Relaxed structures: HgF2

In HgF2, one Hg atom in 16 was replaced by Zn or In. All runs used one cell of 48 atoms, in which the atoms and the lattice relaxed.

HgF2 (Fm-3m), relaxed in r2SCAN:
{"group": "Fm-3m", "cell": {"a": 5.547}, "sites": [["F", "8c", 0.25, 0.25, 0.25], ["Hg", "4a", 0, 0, 0]]}

HgF2 (Fm-3m), relaxed in r2SCAN+D3(BJ)-ATM:
{"group": "Fm-3m", "cell": {"a": 5.535}, "sites": [["F", "8c", 0.25, 0.25, 0.25], ["Hg", "4a", 0, 0, 0]]}

Zn substituting for Hg in HgF2 (Fm-3m), 1 in 16, relaxed in r2SCAN:
{"group": "I-43m", "cell": {"a": 11.075}, "sites": [["F", "8c", 0.103, 0.103, 0.897], ["F", "8c", 0.1382, 0.1382, 0.1382], ["F", "24g", 0.1147, 0.3753, 0.6247], ["F", "24g", 0.1259, 0.1259, 0.6369], ["Hg", "6b", 0, 0, 0.5], ["Hg", "24g", 0.0025, 0.2487, 0.2487], ["Zn", "2a", 0, 0, 0]]}

Zn substituting for Hg in HgF2 (Fm-3m), 1 in 16, relaxed in PBEsol:
{"group": "I-43m", "cell": {"a": 11.062}, "sites": [["F", "8c", 0.1029, 0.1029, 0.8971], ["F", "8c", 0.1388, 0.1388, 0.1388], ["F", "24g", 0.1142, 0.3755, 0.6245], ["F", "24g", 0.1261, 0.1261, 0.6374], ["Hg", "6b", 0, 0, 0.5], ["Hg", "24g", 0.0026, 0.2488, 0.2488], ["Zn", "2a", 0, 0, 0]]}

Zn substituting for Hg in HgF2 (Fm-3m), 1 in 16, relaxed in r2SCAN+D3(BJ)-ATM:
{"group": "I-43m", "cell": {"a": 11.047}, "sites": [["F", "8c", 0.1034, 0.1034, 0.8966], ["F", "8c", 0.1371, 0.1371, 0.1371], ["F", "24g", 0.1153, 0.3752, 0.6248], ["F", "24g", 0.1258, 0.1258, 0.6362], ["Hg", "6b", 0, 0, 0.5], ["Hg", "24g", 0.0024, 0.2486, 0.2486], ["Zn", "2a", 0, 0, 0]]}

In substituting for Hg in HgF2 (Fm-3m), 1 in 16, relaxed in r2SCAN:
{"group": "Im-3m", "cell": {"a": 11.085}, "sites": [["F", "16f", 0.1156, 0.1156, 0.1156], ["F", "48k", 0.1248, 0.1248, 0.3719], ["Hg", "6b", 0, 0, 0.5], ["Hg", "24h", 0, 0.25, 0.25], ["In", "2a", 0, 0, 0]]}

In substituting for Hg in HgF2 (Fm-3m), 1 in 16, relaxed in PBEsol:
{"group": "Im-3m", "cell": {"a": 11.07}, "sites": [["F", "16f", 0.116, 0.116, 0.116], ["F", "48k", 0.1248, 0.1248, 0.372], ["Hg", "6b", 0, 0, 0.5], ["Hg", "24h", 0, 0.2501, 0.2501], ["In", "2a", 0, 0, 0]]}

In substituting for Hg in HgF2 (Fm-3m), 1 in 16, relaxed in r2SCAN+D3(BJ)-ATM:
{"group": "Im-3m", "cell": {"a": 11.06}, "sites": [["F", "16f", 0.1157, 0.1157, 0.1157], ["F", "48k", 0.1248, 0.1248, 0.372], ["Hg", "6b", 0, 0, 0.5], ["Hg", "24h", 0, 0.2501, 0.2501], ["In", "2a", 0, 0, 0]]}
